Relaxed structures: BaSi

Films of BaSi with (001) faces were cut to different thicknesses. Each has the bulk's composition, and bare surfaces. The in-plane lattice was held at the bulk's, and all atoms relaxed.

The (001) surface of BaSi (Cmcm), 4.1 Å film, relaxed in PBEsol (GPAW):
4
Lattice="6.4748 -0.002 0 -1.8986 4.5825 0 0 0 15.0456" pbc="T T F"
Ba 3.104 3.97 6.25
Si -0.209 2.598 6.702
Si 4.786 1.983 8.344
Ba 1.473 0.61 8.795

The (001) surface of BaSi (Cmcm), 10.2 Å film, relaxed in PBEsol (GPAW):
10
Lattice="6.4748 -0.002 0 -1.8986 4.5825 0 0 0 21.1822" pbc="T T F"
Ba 3.113 3.974 6.163
Si -0.326 2.55 6.566
Ba 1.573 0.652 8.479
Si 4.872 2.019 8.499
Si -0.418 2.511 10.591
Ba 2.955 3.909 10.591
Ba 1.573 0.652 12.704
Si 4.872 2.019 12.683
Si -0.326 2.55 14.616
Ba 3.113 3.974 15.02

The (001) surface of BaSi (Cmcm), 16.4 Å film, relaxed in PBEsol (GPAW):
16
Lattice="6.4748 -0.002 0 -1.8986 4.5825 0 0 0 27.3189" pbc="T T F"
Ba 3.324 4.062 6.175
Si -0.117 2.636 6.602
Ba 1.737 0.72 8.465
Si 5.039 2.088 8.505
Ba 3.064 3.954 10.502
Si -0.27 2.573 10.598
Ba 1.568 0.65 12.65
Si 4.904 2.032 12.623
Si -0.327 2.549 14.696
Ba 3.008 3.931 14.669
Si 4.846 2.008 16.72
Ba 1.513 0.627 16.817
Si -0.463 2.493 18.813
Ba 2.84 3.861 18.854
Si 4.693 1.945 20.717
Ba 1.252 0.519 21.144

The (001) surface of BaSi (Cmcm), 22.5 Å film, relaxed in PBEsol (GPAW):
22
Lattice="6.4748 -0.002 0 -1.8986 4.5825 0 0 0 33.4555" pbc="T T F"
Ba 3.215 4.016 6.183
Si -0.229 2.59 6.606
Ba 1.635 0.678 8.474
Si 4.937 2.046 8.513
Ba 2.972 3.916 10.526
Si -0.362 2.534 10.598
Ba 1.502 0.622 12.618
Si 4.824 1.999 12.641
Si -0.381 2.527 14.694
Ba 2.944 3.904 14.661
Ba 1.518 0.629 16.728
Si 4.826 1.999 16.728
Si -0.381 2.527 18.761
Ba 2.944 3.904 18.795
Ba 1.502 0.622 20.837
Si 4.824 1.999 20.815
Si -0.362 2.534 22.857
Ba 2.972 3.916 22.929
Si 4.937 2.046 24.942
Ba 1.635 0.678 24.981
Si -0.229 2.59 26.849
Ba 3.215 4.016 27.272
